Monoclinic MgCdZnO3 from first principles

The starting structure is that of ZnO (P6_3mc), with 1/3 of the Zn replaced by Mg and 1/3 of the Zn replaced by Cd in one ordered arrangement.

The geometry is from r2SCAN (VASP, 520 eV cutoff) under symmetry constraints. Single-point runs followed with the hybrid HSE06@PBE (GPAW). Values from PBEsol (VASP) follow a separate relaxation.

Computing times, on virtual CPUs of a shared server
Method | k-points | One run
r2SCAN (VASP) | 8×5×8 | not given
r2SCAN (GPAW) | 8×5×8 | 15 min on 8 CPUs
PBEsol (VASP) | 8×5×8 | not given
mBJ (VASP) | 8×5×8 | not given
HSE06@PBE (GPAW) | 4×3×4 | 7.6 min on 8 CPUs
One run is the wall time to compute the 12-atom cell from scratch, at fixed geometry with those k-points, plus any analysis of its bands, orbitals and charges, which differs between methods.

To within 0.02 Å, the relaxed crystal has the higher symmetry Cmc21. In a test of crystals so near a higher symmetry, about one in twenty had stopped over 1 meV per atom short of its minimum.

The crystal is monoclinic (P21). Its primitive cell in extended XYZ format, in Å:
12
Lattice="0.6203 -3.3076 0 0 0 -5.1851 8.5412 3.3144 0" pbc="T T T"
O 7.875 1.478 -1.972
O 7.443 -0.314 -4.54
O 5.464 -0.687 -2.152
O 3.698 0.694 -4.745
O 1.718 0.321 -1.947
O 1.287 -1.471 -4.564
Mg 7.341 -0.334 -2.557
Mg 1.821 0.341 -5.15
Zn 7.975 1.498 -5.175
Zn 1.186 -1.491 -2.582
Cd 5.353 -0.708 -5.076
Cd 3.808 0.715 -2.483

Property | r2SCAN | HSE06@PBE | PBEsol
Band gap (eV) | 1.45 | 2.43 | 0.93
Formation energy (eV/atom) | −1.913 | n/a | −1.732
Volume per atom (Å³) | 13.10 | n/a | 13.09
Bulk modulus (GPa) | n/a | n/a | 117
Harmonic-mean electron mass (m_e) | 0.251 | n/a | 0.201

In r2SCAN the gap is direct; the valence edge is mainly O p. mBJ in the program VASP disagrees on the harmonic-mean electron mass, giving 0.392 m_e.

At 0 K, the machine-learned potential MACE-MPA-0+D3(BJ) finds no imaginary vibration in a supercell of 48 atoms.